Computed properties of NiIn2SnBi (P3m1)

NiIn2SnBi was derived from AuIn2SnBi (P3m1; itself made from Au3In2 by substitution) by replacing Au by Cu, then replacing Cu by Ni.

How was it computed?
Structure relaxed by r2SCAN in our DFT code. Relaxed separately: the hybrid HSE06 (our DFT code), PBEsol (our DFT code) and the machine-learned potential PET-OMat-S.

Computing times, on virtual CPUs of a shared AMD EPYC server
Method | k-points | One run
r2SCAN (our DFT code) | 10×10×5 | 61 s on 1 CPU
PBEsol (our DFT code) | 10×10×5 | 35 s on 1 CPU
revTPSS (VASP) | 10×10×5 | not given
HSE06 (our DFT code) | 8×8×4 | 54 s on 4 CPUs
PET-OMat-S | n/a | under 1 s on 1 CPU
PBEsol+DMFT (w2dynamics) | 10×10×6 | not given
One run is the wall time to compute the 5-atom cell from scratch, at fixed geometry with those k-points, plus any analysis of its bands, orbitals and charges, which differs between methods. DMFT's k-points and times are for primitive cells, which can have fewer atoms, and one run covers its bands and all the iterations of its loop.

The properties listed below are for a state with no moment on Ni. HSE06 tends to make a metal's bands too wide and its moments too large, so a GGA is often nearer to measurement. The density of states is a broadened average over interpolated bands, and can be 20% or more from the value at the Fermi level itself.

What does the calculation predict?
Property | r2SCAN | HSE06 | PBEsol | PET-OMat-S
Formation energy (eV/atom) | 0.038 | 0.026 | 0.014 | 0.047
Volume per atom (Å³) | 24.78 | 24.66 | 24.13 | 25.51
Bulk modulus (GPa) | n/a | 54 | 60 | 48
Density of states at E_F (states/eV per atom) | 0.48 | 0.43 | 0.49 | n/a
Shear modulus (GPa) | n/a | n/a | 19 | 15
Debye temperature from elasticity (K) | n/a | n/a | 175 | 154
Highest phonon at Γ (cm⁻¹) | 184 | 198 | 191 | 182

It has no band gap in r2SCAN, and the states at the Fermi level are mainly In p, Sn p and Bi p. It has none in HSE06 either. Dynamical mean-field theory (PBEsol+DMFT in w2dynamics; U = 8.5 eV and J = 0.93 eV on Ni d) describes the paramagnet at 600 K. Such results depend on U and J. The paramagnet is a Fermi liquid. It has a mass enhancement of 1.1 and no large unscreened d moment.

What is known of its stability?
At 0 K, r2SCAN finds no imaginary vibration at the zone centre. In r2SCAN it is unstable against its elements.

Where are the atoms?
The crystal is trigonal (P3m1). Its primitive cell in extended XYZ format, in Å:
5
Lattice="4.2734 0 0 -2.1367 3.7009 0 0 0 7.8342" pbc="T T T"
In 0 0 3.372
In 2.137 1.234 5.145
Sn 2.137 1.234 1.716
Ni 0 0 6.006
Bi 0 2.467 7.264